YScIn2N4 (Fmmm)

YScIn2N4 was built from YScIn2N4 (Pmm2; itself made from ScN by substitution) by rearranging the Sc and In atoms into a pattern of space group Fmm2.

The geometry is from PBE (VASP, 520 eV cutoff) under symmetry constraints. Values from the machine-learned potential PET-OMat-S follow a separate relaxation.

Computing times, on virtual CPUs of a shared server
Method | k-points | One run
PBE (VASP) | 5×5×5 | 3.9 min on 4 CPUs
PET-OMat-S | n/a | under 1 s on 1 CPU
One run is the wall time to compute the 16-atom cell from scratch, at fixed geometry with those k-points, plus any analysis of its bands, orbitals and charges, which differs between methods.

Property | Method and value
Band gap (eV) | PBE gives 1.17
Formation energy (eV/atom) | PBE gives −0.719, PET-OMat-S gives −0.774
Volume per atom (Å³) | PBE gives 13.14, PET-OMat-S gives 13.13
Bulk modulus (GPa) | PET-OMat-S gives 160
Harmonic-mean electron mass (m_e) | PBE gives 0.189
Harmonic-mean hole mass (m_e) | PBE gives 0.49

In PBE the gap is indirect; the valence edge is mainly N p.

At 0 K, PET-OMat-S finds no imaginary vibration in a supercell of 64 atoms. In PBE another ordering, of space group Pmm2, lies 8 meV/atom lower.

The crystal is orthorhombic, Fmmm (No. 69), with a = 6.664 Å, b = 9.543 Å, c = 13.220 Å. Its sites are N 8g (0.252, 0, 0), 16m (0, 0.261, 0.1233), 8d (1/4, 0, 1/4); Sc 8i (0, 0, 0.3771); In 8i (0, 0, 0.1239), 8e (1/4, 1/4, 0); Y 8f (1/4, 1/4, 1/4). Y has 6 N at 2.36 to 2.39 Å; Sc has 6 N at 2.28 to 2.37 Å; In has 6 N at 2.33 to 2.49 Å.